Relaxed structures: BeS

The amount of Br in BeS was varied, by putting it in place of one S atom in cells of 54, 32 and 16 atoms. In each cell the atoms and the lattice relaxed.

BeS (F-43m), relaxed in SOGGA (VASP):
{"group": "F-43m", "cell": {"a": 4.829}, "sites": [["Be", "4a", 0, 0, 0], ["S", "4c", 0.25, 0.25, 0.25]]}

BeS (F-43m), relaxed in PBE0 (our DFT code):
{"group": "F-43m", "cell": {"a": 4.852}, "sites": [["Be", "4a", 0, 0, 0], ["S", "4c", 0.25, 0.25, 0.25]]}

Br substituting for S in BeS (F-43m), 3.7% Br, spin-polarized, relaxed in r2SCAN (our DFT code):
{"group": "F-43m", "cell": {"a": 14.643}, "sites": [["Be", "4a", 0, 0, 0], ["Be", "16e", 0.1569, 0.1569, 0.6569], ["Be", "16e", 0.1667, 0.1667, 0.3333], ["Be", "24f", 0, 0, 0.3341], ["Be", "48h", 0.0011, 0.1669, 0.1669], ["Br", "4d", 0.25, 0.25, 0.75], ["S", "16e", 0.0834, 0.0834, 0.0834], ["S", "16e", 0.0834, 0.0834, 0.4166], ["S", "24g", 0.0836, 0.25, 0.25], ["S", "48h", 0.0825, 0.0825, 0.7504]]}

Br substituting for S in BeS (F-43m), 3.7% Br, spin-polarized, relaxed in PBEsol (our DFT code):
{"group": "F-43m", "cell": {"a": 14.549}, "sites": [["Be", "4a", 0, 0, 0], ["Be", "16e", 0.1574, 0.1574, 0.6574], ["Be", "16e", 0.1667, 0.1667, 0.3333], ["Be", "24f", 0, 0, 0.3341], ["Be", "48h", 0.0011, 0.1669, 0.1669], ["Br", "4d", 0.25, 0.25, 0.75], ["S", "16e", 0.0834, 0.0834, 0.0834], ["S", "16e", 0.0834, 0.0834, 0.4166], ["S", "24g", 0.0836, 0.25, 0.25], ["S", "48h", 0.0825, 0.0825, 0.7506]]}

Br substituting for S in BeS (F-43m), 3.7% Br, spin-polarized, relaxed in SOGGA (VASP):
{"group": "F-43m", "cell": {"a": 14.52}, "sites": [["Be", "4a", 0, 0, 0], ["Be", "16e", 0.1575, 0.1575, 0.6575], ["Be", "16e", 0.1667, 0.1667, 0.3333], ["Be", "24f", 0, 0, 0.3342], ["Be", "48h", 0.0011, 0.1669, 0.1669], ["Br", "4d", 0.25, 0.25, 0.75], ["S", "16e", 0.0833, 0.0833, 0.0833], ["S", "16e", 0.0834, 0.0834, 0.4166], ["S", "24g", 0.0836, 0.25, 0.25], ["S", "48h", 0.0825, 0.0825, 0.7507]]}

Br substituting for S in BeS (F-43m), 6.25% Br, spin-polarized, relaxed in r2SCAN (our DFT code):
{"group": "I-43m", "cell": {"a": 9.785}, "sites": [["Be", "8c", 0.142, 0.142, 0.142], ["Be", "24g", 0.1246, 0.1246, 0.625], ["Br", "2a", 0, 0, 0], ["S", "6b", 0, 0, 0.5], ["S", "24g", 0.0003, 0.2517, 0.7483]]}

Br substituting for S in BeS (F-43m), 6.25% Br, spin-polarized, relaxed in PBEsol (our DFT code):
{"group": "I-43m", "cell": {"a": 9.721}, "sites": [["Be", "8c", 0.1413, 0.1413, 0.1413], ["Be", "24g", 0.1247, 0.1247, 0.625], ["Br", "2a", 0, 0, 0], ["S", "6b", 0, 0, 0.5], ["S", "24g", 0.0007, 0.2517, 0.7483]]}

Br substituting for S in BeS (F-43m), 6.25% Br, spin-polarized, relaxed in SOGGA (VASP):
{"group": "I-43m", "cell": {"a": 9.702}, "sites": [["Be", "8c", 0.1411, 0.1411, 0.1411], ["Be", "24g", 0.1248, 0.1248, 0.6249], ["Br", "2a", 0, 0, 0], ["S", "6b", 0, 0, 0.5], ["S", "24g", 0.001, 0.2517, 0.7483]]}

Br substituting for S in BeS (F-43m), 12.5% Br, relaxed in r2SCAN (our DFT code):
{"group": "R3m", "cell": {"a": 6.97, "c": 17.052}, "sites": [["Be", "3a", 0, 0, 0.0007], ["Be", "3a", 0, 0, 0.519], ["Be", "9b", 0.1667, 0.3334, 0.8342], ["Be", "9b", 0.1958, 0.3916, 0.327], ["Br", "3a", 0, 0, 0.3756], ["S", "3a", 0, 0, 0.8757], ["S", "9b", 0.0035, 0.5018, 0.8747], ["S", "9b", 0.1689, 0.3378, 0.7101]]}

Br substituting for S in BeS (F-43m), 12.5% Br, relaxed in PBEsol (our DFT code):
{"group": "R3m", "cell": {"a": 6.916, "c": 16.94}, "sites": [["Be", "3a", 0, 0, 0.5176], ["Be", "3a", 0, 0, 0.9988], ["Be", "9b", 0.0002, 0.5001, 0.4989], ["Be", "9b", 0.1917, 0.3833, 0.3259], ["Br", "3a", 0, 0, 0.3738], ["S", "3a", 0, 0, 0.8738], ["S", "9b", 0.0042, 0.5021, 0.8728], ["S", "9b", 0.1687, 0.3375, 0.7082]]}

Br substituting for S in BeS (F-43m), 12.5% Br, relaxed in SOGGA (VASP):
{"group": "R3m", "cell": {"a": 6.901, "c": 16.908}, "sites": [["Be", "3a", 0, 0, 0.4803], ["Be", "3a", 0, 0, 0.9996], ["Be", "9b", 0.0497, 0.5249, 0.0057], ["Be", "9b", 0.1668, 0.3336, 0.8328], ["Br", "3a", 0, 0, 0.6244], ["S", "3a", 0, 0, 0.1245], ["S", "9b", 0.0045, 0.5023, 0.6233], ["S", "9b", 0.169, 0.338, 0.4589]]}

Br substituting for S in BeS (F-43m), 12.5% Br, relaxed in WC (Quantum ESPRESSO):
{"group": "R3m", "cell": {"a": 6.928, "c": 16.973}, "sites": [["Be", "3a", 0, 0, 0.4806], ["Be", "3a", 0, 0, 0.9995], ["Be", "9b", 0.0499, 0.5249, 0.0057], ["Be", "9b", 0.1667, 0.3335, 0.8328], ["Br", "3a", 0, 0, 0.6244], ["S", "3a", 0, 0, 0.1244], ["S", "9b", 0.0041, 0.5021, 0.6234], ["S", "9b", 0.1688, 0.3375, 0.4588]]}

Br substituting for S in BeS (F-43m), 12.5% Br, relaxed in r2SCAN+rVV10 (VASP):
{"group": "R3m", "cell": {"a": 6.96, "c": 17.031}, "sites": [["Be", "3a", 0, 0, 0.0007], ["Be", "3a", 0, 0, 0.5192], ["Be", "9b", 0.1667, 0.3334, 0.8342], ["Be", "9b", 0.1954, 0.3907, 0.327], ["Br", "3a", 0, 0, 0.3756], ["S", "3a", 0, 0, 0.8757], ["S", "9b", 0.0037, 0.5019, 0.8746], ["S", "9b", 0.1689, 0.3378, 0.7102]]}
